Tetragonal Y2TeSe3 from first principles

This crystal was derived from YTe2 (P4/nmm) by replacing 75% of the Te by Se in an ordered pattern.

VASP relaxed the cell in PBEsol, with PBE PAW potentials (Se, Y_sv, Te), a 500 eV cutoff, Gaussian smearing of 0.1 eV. A copy was also relaxed with the machine-learned potential SevenNet-0.

Computing times, on virtual CPUs of a shared Intel Xeon server
Method | k-points | One run
PBEsol (VASP) | 9×9×5 | not given
MS1 (VASP) | 9×9×5 | not given
r2SCAN (VASP) | 9×9×5 | not given
HSE06 (our DFT code) | 7×7×4 | 1.7 min on 4 CPUs
SevenNet-0 | n/a | under 1 s on 1 CPU
One run is the wall time to compute the 6-atom cell from scratch, at fixed geometry with those k-points, plus any analysis of its bands, orbitals and charges, which differs between methods.

The density of states is a broadened average over interpolated bands, and can be 20% or more from the value at the Fermi level itself.

{"space_group": "P-4m2 (No. 115)", "abc_angstrom": [4.126, 4.126, 8.334], "angles": [90, 90, 90], "sites": [["Y", "2g", 0, 0.5, 0.2842], ["Se", "1a", 0, 0, 0], ["Te", "1b", 0.5, 0.5, 0], ["Se", "2g", 0.5, 0, 0.3688]]}

Property | Method and value
Formation energy (eV/atom) | PBEsol gives −1.518, SevenNet-0 gives −1.487
Volume per atom (Å³) | PBEsol gives 23.65, SevenNet-0 gives 25.02
Bulk modulus (GPa) | SevenNet-0 gives 79
Density of states at E_F (states/eV per atom) | PBEsol gives 0.16
Shear modulus (GPa) | SevenNet-0 gives 17
Debye temperature from elasticity (K) | SevenNet-0 gives 194
Highest phonon at Γ (cm⁻¹) | SevenNet-0 gives 149

It has no band gap in PBEsol, and the states at the Fermi level are mainly Se p, Y d and Te p. It has none in HSE06 either. Local-orbital LDA in the program CP2K disagrees on the highest TO phonon at Γ, giving 215 cm⁻¹.

At 0 K, PBEsol in our DFT code finds no imaginary vibration at the zone centre.